Relaxed structures: In4Ga4Se5Te3

In In4Ga4Se5Te3, one Te atom in 6 (site 3 of 3) was replaced by As or Sb. All runs used one cell of 32 atoms, in which the atoms and the lattice relaxed.

In4Ga4Se5Te3 (Pm), relaxed in HSE06+D3(BJ):
{"group": "Pm", "cell": {"a": 6.893, "b": 3.965, "c": 16.322, "beta": 90.09}, "sites": [["Ga", "1a", 0.4957, 0, 0.9249], ["Ga", "1b", 0.3388, 0.5, 0.5693], ["Ga", "1b", 0.341, 0.5, 0.4177], ["Ga", "1b", 0.9948, 0.5, 0.9279], ["In", "1a", 0.4964, 0, 0.0843], ["In", "1a", 0.8333, 0, 0.4078], ["In", "1a", 0.8427, 0, 0.5741], ["In", "1b", 0.9955, 0.5, 0.0862], ["Se", "1a", 0.1902, 0, 0.6383], ["Se", "1a", 0.1903, 0, 0.3487], ["Se", "1a", 0.8287, 0, 0.1636], ["Se", "1b", 0.3296, 0.5, 0.162], ["Se", "1b", 0.6465, 0.5, 0.3382], ["Te", "1a", 0.8314, 0, 0.848], ["Te", "1b", 0.3245, 0.5, 0.8473], ["Te", "1b", 0.6539, 0.5, 0.6618]]}

As substituting for Te (site 3 of 3) in In4Ga4Se5Te3 (Pm), 1 in 6, relaxed in r2SCAN+D3(BJ):
32
Lattice="0 -8.0361 0 -6.9641 -4.0181 0.0135 0.0325 -4.0181 -16.3887" pbc="T T T"
Ga -6.905 -14.063 -15.147
Ga -3.415 -12.059 -15.113
Ga -6.913 -10.045 -15.115
Ga -3.415 -8.031 -15.113
Te -5.748 -12.065 -13.863
Te -2.24 -10.045 -13.861
Te -5.748 -8.025 -13.863
Te -2.256 -6.027 -13.828
Te -4.551 -10.045 -10.778
As -4.499 -6.027 -10.776
Se -1.291 -8.037 -10.401
Se -1.291 -4.017 -10.401
In -5.767 -12.21 -9.513
In -5.767 -7.881 -9.513
Ga -2.324 -10.045 -9.357
Ga -2.48 -6.027 -9.413
Ga -2.359 -10.045 -6.876
Ga -2.378 -6.027 -6.912
In -5.784 -12.058 -6.765
In -5.784 -8.032 -6.765
Se -1.305 -8.029 -5.792
Se -1.305 -4.025 -5.792
Se -4.5 -10.045 -5.613
Se -4.498 -6.027 -5.595
Se -5.779 -8.03 -2.602
Se -2.305 -6.027 -2.606
Se -5.779 -4.025 -2.602
Se -2.298 -2.009 -2.611
In -6.941 -10.045 -1.361
In -3.454 -8.04 -1.341
In -6.946 -6.027 -1.337
In -3.454 -4.014 -1.341

As substituting for Te (site 3 of 3) in In4Ga4Se5Te3 (Pm), 1 in 6, relaxed in rVV10:
32
Lattice="0 -8.2251 0 -7.1235 -4.1125 0.0156 0.0383 -4.1125 -16.3501" pbc="T T T"
Ga -7.059 -14.394 -15.097
Ga -3.483 -12.341 -15.056
Ga -7.065 -10.281 -15.06
Ga -3.483 -8.222 -15.056
Te -5.874 -12.351 -13.789
Te -2.281 -10.281 -13.777
Te -5.874 -8.211 -13.789
Te -2.3 -6.169 -13.746
Te -4.657 -10.281 -10.775
As -4.608 -6.169 -10.81
Se -1.318 -8.228 -10.437
Se -1.318 -4.11 -10.437
In -5.905 -12.503 -9.507
In -5.905 -8.059 -9.507
Ga -2.536 -6.169 -9.415
Ga -2.366 -10.281 -9.348
Ga -2.42 -6.169 -6.858
Ga -2.398 -10.281 -6.811
In -5.923 -12.342 -6.706
In -5.923 -8.221 -6.706
Se -1.331 -8.218 -5.694
Se -1.331 -4.119 -5.694
Se -4.602 -10.281 -5.538
Se -4.6 -6.169 -5.52
Se -5.91 -8.218 -2.658
Se -2.359 -6.169 -2.666
Se -5.91 -4.12 -2.658
Se -2.351 -2.056 -2.67
In -7.101 -10.281 -1.401
In -3.531 -8.229 -1.376
In -7.106 -6.169 -1.374
In -3.531 -4.109 -1.376

Sb substituting for Te (site 3 of 3) in In4Ga4Se5Te3 (Pm), 1 in 6, relaxed in r2SCAN+D3(BJ) (doubtful: the k-mesh, or the interpolation on it, may be too coarse):
32
Lattice="0 -7.9141 0 -7.0222 -3.957 0.0271 0.0636 -3.957 -16.805" pbc="T T T"
Ga -6.947 -13.85 -15.59
Ga -3.428 -11.869 -15.584
Ga -6.941 -9.893 -15.618
Ga -3.428 -7.916 -15.584
Te -5.763 -11.865 -14.317
Te -2.228 -9.893 -14.304
Te -5.763 -7.92 -14.317
Te -2.215 -5.936 -14.323
Sb -4.465 -5.936 -11.211
Te -4.575 -9.893 -10.975
Se -1.295 -7.924 -10.582
Se -1.295 -3.947 -10.582
In -5.88 -12.025 -9.588
In -5.88 -7.761 -9.588
Ga -2.348 -9.893 -9.485
Ga -2.429 -5.936 -9.519
Ga -2.362 -9.893 -7.004
Ga -2.362 -5.936 -7.03
In -5.81 -11.884 -6.851
In -5.81 -7.902 -6.851
Se -1.283 -7.915 -5.9
Se -1.283 -3.956 -5.9
Se -4.497 -9.893 -5.716
Se -4.479 -5.936 -5.687
Se -5.822 -7.92 -2.668
Se -2.313 -5.936 -2.665
Se -5.822 -3.951 -2.668
Se -2.32 -1.979 -2.674
In -7.012 -9.893 -1.39
In -3.499 -7.914 -1.394
In -7.012 -5.936 -1.414
In -3.499 -3.957 -1.394

Sb substituting for Te (site 3 of 3) in In4Ga4Se5Te3 (Pm), 1 in 6, relaxed in rVV10:
32
Lattice="0 -8.2085 0 -7.1669 -4.1043 0.0234 0.0571 -4.1043 -16.5157" pbc="T T T"
Ga -7.075 -14.365 -15.268
Ga -7.07 -10.261 -15.287
Ga -3.471 -12.309 -15.247
Ga -3.471 -8.212 -15.247
Te -5.874 -12.31 -13.984
Te -5.874 -8.212 -13.984
Te -2.257 -6.156 -13.965
Te -2.262 -10.261 -13.948
Sb -4.629 -6.156 -11.065
Te -4.695 -10.261 -10.843
Se -1.339 -8.213 -10.493
Se -1.339 -4.1 -10.493
In -6.003 -12.446 -9.515
In -6.003 -8.076 -9.515
Ga -2.402 -10.261 -9.39
Ga -2.506 -6.156 -9.433
Ga -2.416 -10.261 -6.85
Ga -2.423 -6.156 -6.882
In -5.958 -12.316 -6.721
In -5.958 -8.205 -6.721
Se -1.335 -8.209 -5.723
Se -1.335 -4.104 -5.723
Se -4.62 -10.261 -5.564
Se -4.615 -6.156 -5.552
Se -5.93 -8.213 -2.682
Se -2.355 -6.156 -2.69
Se -5.93 -4.1 -2.682
Se -2.361 -2.052 -2.698
In -7.138 -10.261 -1.411
In -3.543 -8.209 -1.403
In -7.14 -6.156 -1.431
In -3.543 -4.104 -1.403
